Trigonal Sr3CrFeO6 from first principles

The starting structure is that of Sr3InNiO6 (R-3c), with Ni replaced by Fe, and In replaced by Cr.

VASP relaxed the atoms and the lattice in PBE+U, with PBE PAW potentials (O, Cr_pv, Fe_pv, Sr_sv), a 520 eV cutoff, Gaussian smearing of 0.05 eV, U = 3.7 eV on Cr d, U = 5.3 eV on Fe d and 4×4×4 k-points along the computed cell's own vectors. r2SCAN was run once at that geometry, with no U, from the same starting spins. Its potential for Cr has the 3p shell in the core. The spins are collinear and spin–orbit coupling is left out, so no moment has an orbital part. An atom's moment is the part within a sphere round it, so the atoms' moments needn't add up to the cell's. In a test, such moments on V to Ni lay typically 0.2 to 0.4 μB from measured ordered moments. In a test, a search of spin orders like the one below ended with antiparallel spins for three in four known antiferromagnets, and with parallel ones for seven in eight ferromagnets.

Computing times, on virtual CPUs of a shared Intel Xeon server
Method | k-points | Work | Runs | Total CPU time
PBE+U (VASP) | 4×4×4 | 1 cell of 22 atoms, relaxed | 10 | 2.9 h
r2SCAN (VASP) | 4×4×4 | 1 cell of 22 atoms, fixed geometry | 1 | 55 min
A total includes any relaxation, mostly from another method's geometry, and further runs for band edges, spin states, other properties or references, whose cells and meshes can differ.

The PBE+U formation energy is against the pure elements, each relaxed by the same method but with no U on Cr or Fe. It includes the fitted corrections of Wang et al. (2021) that the Materials Project uses: −0.687 eV for each O, −1.999 eV for each Cr and −2.256 eV for each Fe. In a test on known compounds, such values lay typically 0.05 eV per atom from measured enthalpies, and over 0.18 in one case of ten. It doesn't show whether the crystal is stable against other compounds.

The crystal is trigonal (R-3c). Its 22-atom cell in JSON:
{"lattice_angstrom": [[4.8902, 2.8234, 3.6362], [-4.8902, 2.8234, 3.6362], [0.0, -5.6467, 3.6362]], "species": ["O", "O", "O", "O", "O", "O", "O", "O", "O", "O", "O", "O", "Cr", "Cr", "Fe", "Fe", "Sr", "Sr", "Sr", "Sr", "Sr", "Sr"], "fractional": [[0.0242, 0.7078, 0.9094], [0.7078, 0.9094, 0.0242], [0.9094, 0.0242, 0.7078], [0.5242, 0.4094, 0.2078], [0.4094, 0.2078, 0.5242], [0.2078, 0.5242, 0.4094], [0.9758, 0.2922, 0.0906], [0.2922, 0.0906, 0.9758], [0.0906, 0.9758, 0.2922], [0.4758, 0.5906, 0.7922], [0.5906, 0.7922, 0.4758], [0.7922, 0.4758, 0.5906], [0.75, 0.75, 0.75], [0.25, 0.25, 0.25], [0.0, 0.0, 0.0], [0.5, 0.5, 0.5], [0.1149, 0.3851, 0.75], [0.3851, 0.75, 0.1149], [0.75, 0.1149, 0.3851], [0.6149, 0.25, 0.8851], [0.25, 0.8851, 0.6149], [0.8851, 0.6149, 0.25]]}

Spin moments in μB, in the same order of atoms:
PBE+U: 0.11 0.11 0.11 0.11 0.11 0.11 0.11 0.11 0.11 0.11 0.11 0.11 −2.96 −2.96 4.23 4.23 0.01 0.01 0.01 0.01 0.01 0.01
r2SCAN: 0.13 0.13 0.13 0.13 0.13 0.13 0.13 0.13 0.13 0.13 0.13 0.13 −2.87 −2.87 4.05 4.05 0.00 0.00 0.00 0.00 0.00 0.00

Net spin moment of the 22-atom cell: PBE+U gives 4.00 μB, r2SCAN gives 4.00 μB
Formation energy: PBE+U gives −2.620 eV/atom
Volume: PBE+U gives 13.69 Å³ per atom

In PBE+U the state given has antiparallel spins that don't cancel, and a gap at the computed k-points. Its spins started with sizes of 4 μB on Cr and 5 μB on Fe. The crystal was first relaxed from a start with parallel spins, and two other patterns of signs were then tried at that geometry. The lower lay 30 meV per atom of Cr or Fe below the first state, so it was relaxed in its turn and is the one given. The first had parallel spins, with a net moment of 16.00 μB for this cell. An order that wasn't tried may lie lower. The relaxation kept the symmetry of the atoms and their starting spins. Any distortions of under 0.02 Å were then averaged out.